Tetragonal Cu3Al3N2F6 from first principles

The starting structure is that of Mg3NF3 (Pm-3m), with Mg replaced by equal parts of Cu and Al in one ordered arrangement.

Quantum ESPRESSO relaxed the cell in PBE, with GBRV 1.5 ultrasoft PBE pseudopotentials, cutoffs of 45 Ry for the orbitals and 360 Ry for the density, and Gaussian smearing of 0.02 eV. That geometry also served for r2SCAN+rVV10 (VASP). A copy was also relaxed with the machine-learned potential PET-MAD-S 1.6.

Computing times, on virtual CPUs of a shared server
Method | k-points | One run
PBE (Quantum ESPRESSO) | 7×7×3 | 2.5 min on 2 CPUs
r2SCAN+rVV10 (VASP) | 7×7×3 | not given
PET-MAD-S 1.6 | n/a | under 1 s on 1 CPU
One run is the wall time to compute the 14-atom cell from scratch, at fixed geometry with those k-points, plus any analysis of its bands, orbitals and charges, which differs between methods.

A machine-learned potential finds that this structure, once disturbed, distorts and gains at least 141 meV per atom.

The crystal is tetragonal (P-4m2). Its primitive cell in extended XYZ format, in Å:
14
Lattice="3.9496 0 0 0 3.9496 0 0 0 9.743" pbc="T T T"
N 1.975 1.975 2.919
N 1.975 1.975 6.824
F 0 1.975 8.844
F 1.975 0 0.899
F 0 0 3.064
F 0 1.975 5.048
F 1.975 0 4.695
F 0 0 6.679
Al 1.975 0 2.701
Al 0 1.975 7.042
Al 1.975 1.975 4.871
Cu 0 1.975 2.143
Cu 1.975 1.975 0
Cu 1.975 0 7.6

Al has 4 F at 1.80 to 2.01 and 2 N at 1.95 to 1.99 Å.

At 0 K, PET-MAD-S 1.6 finds it unstable against strain.

Method | Band gap (eV) | Formation energy (eV/atom) | Volume per atom (Å³)
PBE | 0.06 | −1.622 | 10.86
PET-MAD-S 1.6 | n/a | −1.882 | 10.30
r2SCAN+rVV10 | 0.27 | n/a | n/a